Relaxed structures: SmMn2Sn2

In SmMn2Sn2, every Sm atom was replaced by La or Lu. Each began in the structure of SmMn2Sn2, and the atoms and the lattice relaxed within its symmetry.

SmMn2Sn2 (I4/mmm), spin-polarized, relaxed in PBEsol (our DFT code):
{"group": "I4/mmm", "cell": {"a": 4.326, "c": 11.603}, "sites": [["Mn", "4d", 0, 0.5, 0.25], ["Sm", "2a", 0, 0, 0], ["Sn", "4e", 0, 0, 0.3784]]}

SmMn2Sn2 (I4/mmm), spin-polarized, relaxed in r2SCAN (VASP):
{"group": "I4/mmm", "cell": {"a": 4.506, "c": 11.818}, "sites": [["Mn", "4d", 0, 0.5, 0.25], ["Sm", "2a", 0, 0, 0], ["Sn", "4e", 0, 0, 0.3795]]}

SmMn2Sn2 (I4/mmm), spin-polarized, relaxed in HSE06 (our DFT code):
{"group": "I4/mmm", "cell": {"a": 4.631, "c": 11.958}, "sites": [["Mn", "4d", 0, 0.5, 0.25], ["Sm", "2a", 0, 0, 0], ["Sn", "4e", 0, 0, 0.3811]]}

LaMn2Sn2 (I4/mmm), spin-polarized, relaxed in PBEsol (our DFT code):
{"group": "I4/mmm", "cell": {"a": 4.394, "c": 11.435}, "sites": [["La", "2a", 0, 0, 0], ["Mn", "4d", 0, 0.5, 0.25], ["Sn", "4e", 0, 0, 0.3759]]}

LaMn2Sn2 (I4/mmm), spin-polarized, relaxed in r2SCAN (VASP):
{"group": "I4/mmm", "cell": {"a": 4.487, "c": 11.922}, "sites": [["La", "2a", 0, 0, 0], ["Mn", "4d", 0, 0.5, 0.25], ["Sn", "4e", 0, 0, 0.3795]]}

LaMn2Sn2 (I4/mmm), spin-polarized, relaxed in HSE06 (our DFT code):
{"group": "I4/mmm", "cell": {"a": 4.51, "c": 12.207}, "sites": [["La", "2a", 0, 0, 0], ["Mn", "4d", 0, 0.5, 0.25], ["Sn", "4e", 0, 0, 0.3832]]}

LuMn2Sn2 (I4/mmm), spin-polarized, not the ground state, relaxed in PBEsol (our DFT code):
{"group": "I4/mmm", "cell": {"a": 4.161, "c": 11.649}, "sites": [["Lu", "2a", 0, 0, 0], ["Mn", "4d", 0, 0.5, 0.25], ["Sn", "4e", 0, 0, 0.3823]]}

LuMn2Sn2 (I4/mmm), spin-polarized, not the ground state, relaxed in r2SCAN (VASP):
{"group": "I4/mmm", "cell": {"a": 4.263, "c": 12.067}, "sites": [["Lu", "2a", 0, 0, 0], ["Mn", "4d", 0, 0.5, 0.25], ["Sn", "4e", 0, 0, 0.385]]}

LuMn2Sn2 (I4/mmm), spin-polarized, not the ground state, relaxed in HSE06 (our DFT code):
{"group": "I4/mmm", "cell": {"a": 4.308, "c": 12.415}, "sites": [["Lu", "2a", 0, 0, 0], ["Mn", "4d", 0, 0.5, 0.25], ["Sn", "4e", 0, 0, 0.3879]]}
